Relaxed structures: WMoSe2Te2

In WMoSe2Te2, one Te atom in 8 (next to 3 W) was replaced by Sb or I. All runs used one cell of 24 atoms, in which the atoms and the lattice relaxed.

WMoSe2Te2 (Pmm2), relaxed in r2SCAN+D3(BJ):
{"group": "Pmm2", "cell": {"a": 3.419, "b": 13.705, "c": 5.906}, "sites": [["Mo", "1a", 0, 0, 0.3412], ["Mo", "1c", 0.5, 0, 0.8602], ["Se", "2h", 0.5, 0.1197, 0.1851], ["Se", "2h", 0.5, 0.3798, 0.8147], ["Te", "2g", 0, 0.1325, 0.6832], ["Te", "2g", 0, 0.3671, 0.3169], ["W", "1b", 0, 0.5, 0.6595], ["W", "1d", 0.5, 0.5, 0.1392]]}

WMoSe2Te2 (Pmm2), relaxed in rVV10:
{"group": "Pmm2", "cell": {"a": 3.479, "b": 13.808, "c": 6.003}, "sites": [["Mo", "1a", 0, 0, 0.3422], ["Mo", "1c", 0.5, 0, 0.8612], ["Se", "2h", 0.5, 0.1209, 0.1861], ["Se", "2h", 0.5, 0.3785, 0.8137], ["Te", "2g", 0, 0.1339, 0.6845], ["Te", "2g", 0, 0.3657, 0.3157], ["W", "1b", 0, 0.5, 0.6585], ["W", "1d", 0.5, 0.5, 0.1381]]}

Sb substituting for Te (next to 3 W) in WMoSe2Te2 (Pmm2), 1 in 8, relaxed in r2SCAN+D3(BJ):
24
Lattice="-3.417 -0.0023 -5.92 3.417 -0.0023 -5.92 0 -13.6046 -0.0053" pbc="T T T"
Te 0 -4.99 -9.959
Sb 0 -8.718 -9.949
Mo 0 -13.584 -9.833
W 0 -6.823 -7.945
Te 0 -11.771 -7.811
Te 0 -1.791 -7.801
Se -1.7 -8.48 -7.013
Se 1.7 -8.48 -7.013
Se -1.707 -5.166 -7.022
Se 1.707 -5.166 -7.022
Mo -1.709 -13.583 -6.756
Mo 1.709 -13.583 -6.756
W -1.761 -6.822 -5.117
W 1.761 -6.822 -5.117
Se -1.71 -11.946 -4.837
Se 1.71 -11.946 -4.837
Se -1.708 -1.619 -4.83
Se 1.708 -1.619 -4.83
Te 0 -8.592 -4.034
Te 0 -5.05 -4.037
Mo 0 -13.583 -3.913
W 0 -6.826 -1.952
Te 0 -11.769 -1.889
Te 0 -1.792 -1.882

Sb substituting for Te (next to 3 W) in WMoSe2Te2 (Pmm2), 1 in 8, relaxed in rVV10:
24
Lattice="-3.4755 0.0011 -6.0135 3.4755 0.0011 -6.0135 0 -13.7423 0.0024" pbc="T T T"
Sb 0 -8.829 -10.121
Te 0 -4.995 -10.125
Mo 0 -13.724 -9.969
W 0 -6.878 -8.093
Te 0 -11.88 -7.91
Te 0 -1.827 -7.91
Se -1.726 -8.569 -7.133
Se 1.726 -8.569 -7.133
Se -1.733 -5.19 -7.14
Se 1.733 -5.19 -7.14
Mo -1.74 -13.725 -6.843
Mo 1.74 -13.725 -6.843
W -1.808 -6.88 -5.203
W 1.808 -6.88 -5.203
Se -1.739 -12.058 -4.892
Se 1.739 -12.058 -4.892
Se -1.737 -1.656 -4.896
Se 1.737 -1.656 -4.896
Te 0 -8.674 -4.108
Te 0 -5.082 -4.11
Mo 0 -13.727 -3.954
W 0 -6.884 -1.98
Te 0 -11.879 -1.897
Te 0 -1.834 -1.898

Sb substituting for Te (next to 3 W) in WMoSe2Te2 (Pmm2), 1 in 8, relaxed in r2SCAN+rVV10:
24
Lattice="-3.4211 -0.0018 -5.926 3.4211 -0.0018 -5.926 0 -13.678 -0.0042" pbc="T T T"
Sb 0 -8.756 -9.959
Te 0 -5.022 -9.968
Mo 0 -13.657 -9.842
W 0 -6.858 -7.953
Te 0 -11.842 -7.817
Te 0 -1.794 -7.809
Se -1.702 -8.517 -7.019
Se 1.702 -8.517 -7.019
Se -1.709 -5.199 -7.028
Se 1.709 -5.199 -7.028
Mo -1.711 -13.657 -6.762
Mo 1.711 -13.657 -6.762
W -1.764 -6.857 -5.122
W 1.764 -6.857 -5.122
Se -1.712 -12.018 -4.841
Se 1.712 -12.018 -4.841
Se -1.71 -1.621 -4.836
Se 1.71 -1.621 -4.836
Te 0 -8.628 -4.037
Te 0 -5.085 -4.04
Mo 0 -13.657 -3.916
W 0 -6.861 -1.952
Te 0 -11.841 -1.89
Te 0 -1.795 -1.884

I substituting for Te (next to 3 W) in WMoSe2Te2 (Pmm2), 1 in 8, relaxed in r2SCAN+D3(BJ):
24
Lattice="-3.4144 0.0017 -5.9298 3.4144 0.0017 -5.9298 0 -13.6437 0.004" pbc="T T T"
Mo 0 -13.639 -9.86
I 0 -8.632 -9.948
Te 0 -5.043 -9.944
Te 0 -11.831 -7.824
W 0 -6.826 -7.841
Te 0 -1.804 -7.829
Se -1.718 -8.509 -7.016
Se 1.718 -8.509 -7.016
Se -1.702 -5.135 -7.01
Se 1.702 -5.135 -7.01
Mo -1.707 -13.637 -6.764
Mo 1.707 -13.637 -6.764
W -1.693 -6.819 -5.156
W 1.693 -6.819 -5.156
Se -1.706 -1.641 -4.852
Se 1.706 -1.641 -4.852
Se -1.708 -11.992 -4.847
Se 1.708 -11.992 -4.847
Te 0 -8.617 -4.022
Te 0 -5.018 -4.028
Mo 0 -13.638 -3.929
Te 0 -11.83 -1.895
W 0 -6.819 -1.948
Te 0 -1.805 -1.9

I substituting for Te (next to 3 W) in WMoSe2Te2 (Pmm2), 1 in 8, relaxed in rVV10:
24
Lattice="-3.4726 0.002 -6.0267 3.4726 0.002 -6.0267 0 -13.772 0.0045" pbc="T T T"
I 0 -8.73 -10.117
Te 0 -5.075 -10.112
Mo 0 0.004 -10.022
W 0 -6.888 -7.967
Te 0 -1.837 -7.951
Te 0 -11.927 -7.946
Se -1.747 -8.61 -7.135
Se 1.747 -8.61 -7.135
Se -1.73 -5.159 -7.128
Se 1.73 -5.159 -7.128
Mo -1.736 -13.767 -6.87
Mo 1.736 -13.767 -6.87
W -1.721 -6.881 -5.25
W 1.721 -6.881 -5.25
Se -1.737 -12.09 -4.922
Se 1.737 -12.09 -4.922
Se -1.735 -1.674 -4.929
Se 1.735 -1.674 -4.929
Te 0 -8.711 -4.092
Te 0 -5.049 -4.097
Mo 0 -13.767 -3.99
W 0 -6.882 -1.977
Te 0 -11.927 -1.92
Te 0 -1.839 -1.926

I substituting for Te (next to 3 W) in WMoSe2Te2 (Pmm2), 1 in 8, relaxed in r2SCAN+rVV10:
24
Lattice="-3.4181 0.0015 -5.9353 3.4181 0.0015 -5.9353 0 -13.7171 0.0034" pbc="T T T"
I 0 -8.671 -9.956
Te 0 -5.08 -9.952
Mo 0 -13.712 -9.871
Te 0 -11.902 -7.834
W 0 -6.863 -7.846
Te 0 -1.806 -7.838
Se -1.72 -8.549 -7.021
Se 1.72 -8.549 -7.021
Se -1.703 -5.171 -7.015
Se 1.703 -5.171 -7.015
Mo -1.709 -13.71 -6.773
Mo 1.709 -13.71 -6.773
W -1.695 -6.857 -5.16
W 1.695 -6.857 -5.16
Se -1.71 -12.064 -4.854
Se 1.71 -12.064 -4.854
Se -1.708 -1.642 -4.859
Se 1.708 -1.642 -4.859
Te 0 -8.655 -4.023
Te 0 -5.055 -4.03
Mo 0 -13.71 -3.935
Te 0 -11.901 -1.899
W 0 -6.857 -1.947
Te 0 -1.807 -1.904
